Relaxed structures: C12H4I4O2S4

Biaxial strain was applied to C12H4I4O2S4 in the (100) plane. Positive strain is tensile. The atoms and the rest of the lattice relaxed, so that the only stress is the imposed one.

C12H4I4O2S4 (P-1), relaxed in r2SCAN+rVV10+SOC (our DFT code):
{"group": "P-1", "cell": {"a": 6.866, "b": 7.45, "c": 9.744, "alpha": 110.73, "beta": 108.01, "gamma": 95.3}, "sites": [["C", "2i", 0.0658, 0.1983, 0.2447], ["C", "2i", 0.1716, 0.2157, 0.1534], ["C", "2i", 0.3088, 0.8691, 0.3874], ["C", "2i", 0.3375, 0.9444, 0.5549], ["C", "2i", 0.4166, 0.4342, 0.434], ["C", "2i", 0.4636, 0.9152, 0.3373], ["H", "2i", 0.0922, 0.8866, 0.7943], ["H", "2i", 0.1104, 0.1489, 0.0258], ["I", "2i", 0.0119, 0.6918, 0.2354], ["I", "2i", 0.4343, 0.8032, 0.0993], ["O", "2i", 0.2052, 0.889, 0.6024], ["S", "2i", 0.1899, 0.3295, 0.4456], ["S", "2i", 0.4196, 0.3672, 0.2456]]}

C12H4I4O2S4 (P-1), -1% biaxial strain in the (100) plane, relaxed in r2SCAN+rVV10 (our DFT code):
{"group": "P-1", "cell": {"a": 6.902, "b": 7.356, "c": 9.646, "alpha": 110.74, "beta": 107.66, "gamma": 95.34}, "sites": [["C", "2i", 0.0674, 0.1987, 0.2444], ["C", "2i", 0.1732, 0.2145, 0.1517], ["C", "2i", 0.3096, 0.8687, 0.3872], ["C", "2i", 0.3385, 0.9447, 0.5563], ["C", "2i", 0.4167, 0.4342, 0.4337], ["C", "2i", 0.4637, 0.9142, 0.3358], ["H", "2i", 0.0903, 0.885, 0.7943], ["H", "2i", 0.1126, 0.1472, 0.0232], ["I", "2i", 0.0145, 0.6924, 0.2356], ["I", "2i", 0.4352, 0.7997, 0.0963], ["O", "2i", 0.2072, 0.8889, 0.6048], ["S", "2i", 0.1907, 0.331, 0.4466], ["S", "2i", 0.4201, 0.3657, 0.2436]]}

C12H4I4O2S4 (P-1), -1% biaxial strain in the (100) plane, relaxed in rVV10 (our DFT code):
{"group": "P-1", "cell": {"a": 6.931, "b": 7.396, "c": 9.65, "alpha": 111.14, "beta": 107.27, "gamma": 95.54}, "sites": [["C", "2i", 0.0652, 0.2, 0.2411], ["C", "2i", 0.1719, 0.2158, 0.1482], ["C", "2i", 0.3081, 0.8693, 0.3876], ["C", "2i", 0.3392, 0.9463, 0.5581], ["C", "2i", 0.4165, 0.4348, 0.4333], ["C", "2i", 0.4619, 0.9128, 0.3346], ["H", "2i", 0.0933, 0.8829, 0.7979], ["H", "2i", 0.1113, 0.15, 0.019], ["I", "2i", 0.0086, 0.6927, 0.235], ["I", "2i", 0.431, 0.7947, 0.0907], ["O", "2i", 0.208, 0.891, 0.6089], ["S", "2i", 0.188, 0.3315, 0.4457], ["S", "2i", 0.4207, 0.3668, 0.2412]]}

C12H4I4O2S4 (P-1), -1% biaxial strain in the (100) plane, relaxed in optPBE-vdW (VASP):
{"group": "P-1", "cell": {"a": 7.053, "b": 7.576, "c": 9.812, "alpha": 110.76, "beta": 107.5, "gamma": 95.86}, "sites": [["C", "2i", 0.0706, 0.2049, 0.2466], ["C", "2i", 0.1744, 0.2208, 0.1547], ["C", "2i", 0.3107, 0.8715, 0.3885], ["C", "2i", 0.3413, 0.9462, 0.5563], ["C", "2i", 0.4174, 0.4358, 0.4345], ["C", "2i", 0.4623, 0.9156, 0.337], ["H", "2i", 0.085, 0.8779, 0.7919], ["H", "2i", 0.1141, 0.1547, 0.0276], ["I", "2i", 0.0168, 0.6971, 0.2383], ["I", "2i", 0.4323, 0.8027, 0.0982], ["O", "2i", 0.2112, 0.8911, 0.6053], ["S", "2i", 0.1935, 0.3338, 0.4471], ["S", "2i", 0.4192, 0.369, 0.2456]]}

C12H4I4O2S4 (P-1), -0.5% biaxial strain in the (100) plane, relaxed in r2SCAN+rVV10 (our DFT code):
{"group": "P-1", "cell": {"a": 6.885, "b": 7.388, "c": 9.695, "alpha": 110.74, "beta": 107.75, "gamma": 95.4}, "sites": [["C", "2i", 0.0662, 0.199, 0.2442], ["C", "2i", 0.1722, 0.2161, 0.1523], ["C", "2i", 0.3088, 0.8689, 0.3874], ["C", "2i", 0.3381, 0.9445, 0.5558], ["C", "2i", 0.4165, 0.4344, 0.4338], ["C", "2i", 0.4634, 0.9148, 0.3364], ["H", "2i", 0.0918, 0.8852, 0.7948], ["H", "2i", 0.1112, 0.1496, 0.0243], ["I", "2i", 0.0128, 0.6926, 0.2362], ["I", "2i", 0.4345, 0.8017, 0.0979], ["O", "2i", 0.2063, 0.8886, 0.6039], ["S", "2i", 0.1898, 0.3303, 0.4458], ["S", "2i", 0.4198, 0.3675, 0.2446]]}

C12H4I4O2S4 (P-1), -0.5% biaxial strain in the (100) plane, relaxed in rVV10 (our DFT code):
{"group": "P-1", "cell": {"a": 6.915, "b": 7.428, "c": 9.698, "alpha": 111.14, "beta": 107.49, "gamma": 95.46}, "sites": [["C", "2i", 0.0644, 0.1994, 0.2416], ["C", "2i", 0.171, 0.2155, 0.1493], ["C", "2i", 0.3079, 0.869, 0.3874], ["C", "2i", 0.3385, 0.9462, 0.5571], ["C", "2i", 0.4164, 0.4346, 0.4334], ["C", "2i", 0.4624, 0.913, 0.3353], ["H", "2i", 0.0943, 0.884, 0.7976], ["H", "2i", 0.1102, 0.1494, 0.0205], ["I", "2i", 0.0081, 0.6919, 0.2342], ["I", "2i", 0.432, 0.7958, 0.0925], ["O", "2i", 0.2067, 0.8911, 0.607], ["S", "2i", 0.1877, 0.331, 0.4455], ["S", "2i", 0.4203, 0.3664, 0.2422]]}

C12H4I4O2S4 (P-1), -0.5% biaxial strain in the (100) plane, relaxed in optPBE-vdW (VASP):
{"group": "P-1", "cell": {"a": 7.034, "b": 7.609, "c": 9.861, "alpha": 110.76, "beta": 107.5, "gamma": 96.0}, "sites": [["C", "2i", 0.0697, 0.2052, 0.2461], ["C", "2i", 0.1742, 0.2225, 0.1552], ["C", "2i", 0.3099, 0.8718, 0.3888], ["C", "2i", 0.3407, 0.9458, 0.5559], ["C", "2i", 0.4174, 0.436, 0.4345], ["C", "2i", 0.462, 0.9163, 0.3377], ["H", "2i", 0.0863, 0.8781, 0.7929], ["H", "2i", 0.114, 0.1572, 0.0286], ["I", "2i", 0.015, 0.6974, 0.2392], ["I", "2i", 0.4316, 0.8048, 0.0999], ["O", "2i", 0.2102, 0.8907, 0.6044], ["S", "2i", 0.1925, 0.3329, 0.4459], ["S", "2i", 0.4199, 0.3709, 0.2467]]}

C12H4I4O2S4 (P-1), +0.5% biaxial strain in the (100) plane, relaxed in r2SCAN+rVV10 (our DFT code):
{"group": "P-1", "cell": {"a": 6.851, "b": 7.487, "c": 9.776, "alpha": 110.18, "beta": 108.48, "gamma": 95.42}, "sites": [["C", "2i", 0.0166, 0.0628, 0.846], ["C", "2i", 0.0176, 0.9997, 0.434], ["C", "2i", 0.0795, 0.5184, 0.3873], ["C", "2i", 0.1254, 0.578, 0.6621], ["C", "2i", 0.18, 0.0463, 0.2445], ["C", "2i", 0.2171, 0.6103, 0.5542], ["H", "2i", 0.0822, 0.1239, 0.9731], ["H", "2i", 0.299, 0.0921, 0.205], ["I", "2i", 0.225, 0.5437, 0.2356], ["I", "2i", 0.3326, 0.7043, 0.8985], ["O", "2i", 0.3967, 0.713, 0.6013], ["S", "2i", 0.1729, 0.1219, 0.7534], ["S", "2i", 0.2557, 0.1162, 0.4448]]}

C12H4I4O2S4 (P-1), +0.5% biaxial strain in the (100) plane, relaxed in rVV10 (our DFT code):
{"group": "P-1", "cell": {"a": 6.865, "b": 7.528, "c": 9.781, "alpha": 109.98, "beta": 108.82, "gamma": 95.47}, "sites": [["C", "2i", 0.0173, 0.9988, 0.4335], ["C", "2i", 0.0192, 0.0668, 0.8495], ["C", "2i", 0.0811, 0.5186, 0.3877], ["C", "2i", 0.1254, 0.5771, 0.6633], ["C", "2i", 0.1786, 0.0422, 0.2411], ["C", "2i", 0.2185, 0.6102, 0.5559], ["H", "2i", 0.086, 0.1294, 0.9773], ["H", "2i", 0.2979, 0.0872, 0.2012], ["I", "2i", 0.2297, 0.5441, 0.2348], ["I", "2i", 0.3355, 0.7036, 0.9041], ["O", "2i", 0.4002, 0.714, 0.6048], ["S", "2i", 0.1764, 0.1248, 0.7558], ["S", "2i", 0.2575, 0.1148, 0.4437]]}

C12H4I4O2S4 (P-1), +0.5% biaxial strain in the (100) plane, relaxed in optPBE-vdW (VASP):
{"group": "P-1", "cell": {"a": 6.995, "b": 7.712, "c": 9.955, "alpha": 110.38, "beta": 108.32, "gamma": 95.87}, "sites": [["C", "2i", 0.0148, 0.0649, 0.8429], ["C", "2i", 0.0177, 0.9991, 0.4348], ["C", "2i", 0.0792, 0.517, 0.3885], ["C", "2i", 0.1233, 0.5779, 0.6609], ["C", "2i", 0.1791, 0.043, 0.2469], ["C", "2i", 0.2144, 0.6088, 0.554], ["H", "2i", 0.0796, 0.1252, 0.9686], ["H", "2i", 0.2963, 0.0882, 0.2077], ["I", "2i", 0.2244, 0.5426, 0.2379], ["I", "2i", 0.3286, 0.7041, 0.8964], ["O", "2i", 0.393, 0.7108, 0.601], ["S", "2i", 0.1703, 0.1223, 0.7516], ["S", "2i", 0.2536, 0.1139, 0.4454]]}

C12H4I4O2S4 (P-1), +0.5% biaxial strain in the (100) plane, relaxed in r2SCAN+rVV10+SOC (our DFT code):
{"group": "P-1", "cell": {"a": 6.852, "b": 7.488, "c": 9.78, "alpha": 110.24, "beta": 108.51, "gamma": 95.34}, "sites": [["C", "2i", 0.0164, 0.0625, 0.8459], ["C", "2i", 0.0176, 0.9997, 0.434], ["C", "2i", 0.0793, 0.5184, 0.3875], ["C", "2i", 0.1255, 0.5779, 0.6621], ["C", "2i", 0.18, 0.0464, 0.2448], ["C", "2i", 0.2172, 0.6103, 0.5543], ["H", "2i", 0.082, 0.1233, 0.9729], ["H", "2i", 0.299, 0.0924, 0.2054], ["I", "2i", 0.2248, 0.5441, 0.2355], ["I", "2i", 0.3327, 0.7042, 0.8991], ["O", "2i", 0.3967, 0.7127, 0.6011], ["S", "2i", 0.1727, 0.1217, 0.7535], ["S", "2i", 0.2557, 0.1161, 0.445]]}

C12H4I4O2S4 (P-1), +1% biaxial strain in the (100) plane, relaxed in r2SCAN+rVV10 (our DFT code) (doubtful):
{"group": "P-1", "cell": {"a": 6.837, "b": 7.525, "c": 9.791, "alpha": 110.31, "beta": 108.09, "gamma": 95.38}, "sites": [["C", "2i", 0.0145, 0.0625, 0.8451], ["C", "2i", 0.0179, 0.9998, 0.4341], ["C", "2i", 0.0799, 0.5182, 0.3875], ["C", "2i", 0.1246, 0.5779, 0.6615], ["C", "2i", 0.1812, 0.0465, 0.2448], ["C", "2i", 0.2168, 0.6099, 0.5535], ["H", "2i", 0.0793, 0.1232, 0.9717], ["H", "2i", 0.3003, 0.0927, 0.2052], ["I", "2i", 0.2261, 0.5441, 0.2359], ["I", "2i", 0.3301, 0.7045, 0.8972], ["O", "2i", 0.3961, 0.7118, 0.5998], ["S", "2i", 0.1713, 0.1216, 0.7525], ["S", "2i", 0.2557, 0.1163, 0.4444]]}

C12H4I4O2S4 (P-1), +1% biaxial strain in the (100) plane, relaxed in rVV10 (our DFT code):
{"group": "P-1", "cell": {"a": 6.843, "b": 7.566, "c": 9.789, "alpha": 110.09, "beta": 108.36, "gamma": 95.47}, "sites": [["C", "2i", 0.0173, 0.9988, 0.4334], ["C", "2i", 0.0176, 0.0664, 0.8488], ["C", "2i", 0.0816, 0.5184, 0.3874], ["C", "2i", 0.1246, 0.577, 0.6624], ["C", "2i", 0.1797, 0.0427, 0.241], ["C", "2i", 0.2184, 0.6097, 0.5548], ["H", "2i", 0.0836, 0.1287, 0.9762], ["H", "2i", 0.2993, 0.0879, 0.2009], ["I", "2i", 0.2313, 0.5434, 0.2343], ["I", "2i", 0.3327, 0.7035, 0.9025], ["O", "2i", 0.4001, 0.7131, 0.6033], ["S", "2i", 0.1754, 0.1244, 0.755], ["S", "2i", 0.2574, 0.115, 0.443]]}

C12H4I4O2S4 (P-1), +1% biaxial strain in the (100) plane, relaxed in optPBE-vdW (VASP):
{"group": "P-1", "cell": {"a": 6.98, "b": 7.75, "c": 9.969, "alpha": 110.5, "beta": 107.91, "gamma": 95.85}, "sites": [["C", "2i", 0.013, 0.0643, 0.842], ["C", "2i", 0.0179, 0.9992, 0.4349], ["C", "2i", 0.0795, 0.5168, 0.3884], ["C", "2i", 0.1225, 0.5778, 0.6602], ["C", "2i", 0.1804, 0.0435, 0.2472], ["C", "2i", 0.2141, 0.6083, 0.5532], ["H", "2i", 0.0769, 0.1242, 0.9672], ["H", "2i", 0.2977, 0.089, 0.208], ["I", "2i", 0.2254, 0.5423, 0.2379], ["I", "2i", 0.3267, 0.7041, 0.8948], ["O", "2i", 0.3924, 0.7097, 0.5995], ["S", "2i", 0.1689, 0.1217, 0.7506], ["S", "2i", 0.2537, 0.114, 0.4451]]}

C12H4I4O2S4 (P-1), +1% biaxial strain in the (100) plane, other dimensions held, relaxed in r2SCAN+rVV10 (our DFT code):
{"group": "P-1", "cell": {"a": 6.877, "b": 7.525, "c": 9.816, "alpha": 110.2, "beta": 108.39, "gamma": 95.43}, "sites": [["C", "2i", 0.0138, 0.0621, 0.8442], ["C", "2i", 0.0181, 0.9998, 0.4344], ["C", "2i", 0.079, 0.5177, 0.3874], ["C", "2i", 0.125, 0.5783, 0.6615], ["C", "2i", 0.1815, 0.0468, 0.2464], ["C", "2i", 0.2162, 0.6097, 0.5535], ["H", "2i", 0.0784, 0.1225, 0.9707], ["H", "2i", 0.3004, 0.0931, 0.2075], ["I", "2i", 0.2239, 0.5429, 0.2361], ["I", "2i", 0.3313, 0.7048, 0.8968], ["O", "2i", 0.395, 0.7114, 0.5998], ["S", "2i", 0.1704, 0.1216, 0.7526], ["S", "2i", 0.2555, 0.1163, 0.4457]]}

C12H4I4O2S4 (P-1), +1% biaxial strain in the (100) plane, other dimensions held, relaxed in rVV10 (our DFT code):
{"group": "P-1", "cell": {"a": 6.892, "b": 7.566, "c": 9.821, "alpha": 109.97, "beta": 108.74, "gamma": 95.5}, "sites": [["C", "2i", 0.0158, 0.0666, 0.8476], ["C", "2i", 0.0178, 0.9988, 0.4339], ["C", "2i", 0.0805, 0.5174, 0.3876], ["C", "2i", 0.125, 0.5775, 0.6625], ["C", "2i", 0.1807, 0.0426, 0.2432], ["C", "2i", 0.2177, 0.6093, 0.555], ["H", "2i", 0.0814, 0.1289, 0.9748], ["H", "2i", 0.3, 0.088, 0.204], ["I", "2i", 0.2286, 0.5418, 0.235], ["I", "2i", 0.3342, 0.7043, 0.9021], ["O", "2i", 0.3986, 0.7122, 0.6032], ["S", "2i", 0.1735, 0.1248, 0.755], ["S", "2i", 0.2573, 0.115, 0.4448]]}

C12H4I4O2S4 (P-1), +1% biaxial strain in the (100) plane, other dimensions held, relaxed in optPBE-vdW (VASP):
{"group": "P-1", "cell": {"a": 7.023, "b": 7.75, "c": 9.998, "alpha": 110.37, "beta": 108.25, "gamma": 95.9}, "sites": [["C", "2i", 0.0123, 0.064, 0.841], ["C", "2i", 0.0181, 0.9992, 0.4353], ["C", "2i", 0.0787, 0.5163, 0.3885], ["C", "2i", 0.1228, 0.5781, 0.6602], ["C", "2i", 0.1806, 0.0437, 0.2489], ["C", "2i", 0.2135, 0.6082, 0.5533], ["H", "2i", 0.0761, 0.1238, 0.9661], ["H", "2i", 0.2976, 0.0893, 0.2103], ["I", "2i", 0.2233, 0.5413, 0.2383], ["I", "2i", 0.3276, 0.7044, 0.8946], ["O", "2i", 0.3912, 0.7097, 0.5997], ["S", "2i", 0.168, 0.1217, 0.7506], ["S", "2i", 0.2535, 0.114, 0.4464]]}
